Monoclinic MoNbTi2O8 from first principles

MoNbTi2O8 was built from HfNbTi2O8 (C2/m; itself made from TiO2 by substitution) by replacing Hf by Mo.

PBEsol: plane-wave DFT (VASP), gave the structure
CHGNet 0.3.0: machine-learned potential, relaxed for itself

Computing times, on virtual CPUs of a shared server
Method | k-points | One run
PBEsol (VASP) | 6×6×7 | 3.9 min on 8 CPUs
CHGNet 0.3.0 | n/a | under 1 s on 1 CPU
One run is the wall time to compute the 12-atom cell from scratch, at fixed geometry with those k-points, plus any analysis of its bands, orbitals and charges, which differs between methods.

PBEsol often misses the gap of magnetic compounds like this one. The density of states is a broadened average over interpolated bands, and can be 20% or more from the value at the Fermi level itself. The spins were started parallel, and another order may lie lower.

The crystal is monoclinic (C2/m). Its primitive cell in extended XYZ format, in Å:
12
Lattice="4.723 -2.9222 -0.0585 4.723 2.9222 -0.0585 -0.0588 0 4.724" pbc="T T T"
O 3.248 0 3.254
O 3.732 1.455 0.935
O 5.655 -1.455 3.672
O 1.402 0 1.404
O 7.986 0 3.202
O 3.732 -1.455 0.935
O 5.655 1.455 3.672
O 6.139 0 1.353
Ti 2.332 1.461 2.333
Ti 2.332 -1.461 2.333
Nb 4.723 0 -0.059
Mo 0 0 0

Property | PBEsol | CHGNet 0.3.0
Formation energy (eV/atom) | −2.718 | n/a
Spin moment per atom (μB) | 0.14 | n/a
Volume per atom (Å³) | 10.86 | 11.56
Bulk modulus (GPa) | n/a | 178
Density of states within 0.4 eV of E_F (states/eV per atom) | 0.44 | n/a

It has no band gap in PBEsol, and the states at the Fermi level are mainly Mo d and Ti d.

At 0 K, CHGNet 0.3.0 finds it unstable, with imaginary vibration at the zone centre (down to 141i cm⁻¹).